Relaxed structures: NiCuAl3

Shear strain was applied to NiCuAl3 between [1-100] and [0001]. The strain is the decrease of the right angle between them, in hundredths of a radian. Only the atoms relaxed in the strained cells.

NiCuAl3 (P3m1), +1.2% shear strain between [1-100] and [0001], relaxed in PBEsol (GPAW):
{"group": "Cm", "cell": {"a": 7.046, "b": 4.068, "c": 4.891, "beta": 90.69}, "sites": [["Al", "2a", 0.167, 0.5, 0.3469], ["Al", "2a", 0.3332, 0, 0.6373], ["Al", "2a", 0.4998, 0.5, 0.0296], ["Cu", "2a", 0.1664, 0.5, 0.8471], ["Ni", "2a", 0.3335, 0, 0.1391]]}

NiCuAl3 (P3m1), +2.4% shear strain between [1-100] and [0001], relaxed in PBEsol (GPAW):
{"group": "Cm", "cell": {"a": 7.046, "b": 4.068, "c": 4.891, "beta": 91.38}, "sites": [["Al", "2a", 0.1673, 0.5, 0.3469], ["Al", "2a", 0.3331, 0, 0.6374], ["Al", "2a", 0.4997, 0.5, 0.0296], ["Cu", "2a", 0.1662, 0.5, 0.8471], ["Ni", "2a", 0.3337, 0, 0.1391]]}

NiCuAl3 (P3m1), +3.6% shear strain between [1-100] and [0001], relaxed in PBEsol (GPAW):
{"group": "Cm", "cell": {"a": 7.047, "b": 4.068, "c": 4.892, "beta": 92.06}, "sites": [["Al", "2a", 0.1677, 0.5, 0.3469], ["Al", "2a", 0.3328, 0, 0.6374], ["Al", "2a", 0.4996, 0.5, 0.0296], ["Cu", "2a", 0.166, 0.5, 0.847], ["Ni", "2a", 0.3339, 0, 0.1391]]}
